Crystal record: MnCoGeSi (P21)

The starting structure is that of MnSi (P2_13), with half of the Mn replaced by Co and half of the Si replaced by Ge in one ordered arrangement.

Method
VASP relaxed the cell in PBEsol, with PBE PAW potentials (Si, Mn_pv, Co, Ge_d), a 500 eV cutoff, Gaussian smearing of 0.1 eV. A copy was also relaxed with the machine-learned potential MACE-MPA-0.

Computing times, on virtual CPUs of a shared Intel Xeon (Granite Rapids) server
Method | k-points | One run
PBEsol (VASP) | 8×8×8 | 2.3 min on 16 CPUs
MACE-MPA-0 | n/a | under 1 s on 1 CPU
One run is the wall time to compute the 8-atom cell from scratch, at fixed geometry with those k-points, plus any analysis of its bands, orbitals and charges, which differs between methods.

The density of states is a broadened average over interpolated bands, and can be 20% or more from the value at the Fermi level itself. The formation energy's elemental references include antiferromagnetic fcc Mn. The spins were started parallel, and another order may lie lower.

Structure
The crystal is monoclinic (P21). Its primitive cell in fractional coordinates:
a, b, c = 4.542, 4.51, 4.537 Å; α, β, γ = 90°, 90.72°, 90°
Si 0.9128 0.1599 0.6573
Si 0.0872 0.6599 0.3427
Mn 0.6123 0.8607 0.369
Mn 0.3877 0.3607 0.631
Co 0.8943 0.6357 0.8569
Co 0.1057 0.1357 0.1431
Ge 0.595 0.3437 0.1545
Ge 0.405 0.8437 0.8455

Properties
Formation energy (eV/atom): PBEsol gives −0.389, MACE-MPA-0 gives −0.324
Spin moment per atom (μB): PBEsol gives 0.37
Volume per atom (Å³): PBEsol gives 11.62, MACE-MPA-0 gives 11.90
Bulk modulus (GPa): MACE-MPA-0 gives 152
Density of states at E_F (states/eV per atom): PBEsol gives 0.91

It has no band gap in PBEsol, and the states at the Fermi level are mainly Mn d and Co d. In our DFT code, PBEsol converged to another spin state.

Stability
At 0 K, MACE-MPA-0 finds no imaginary vibration in a supercell of 64 atoms.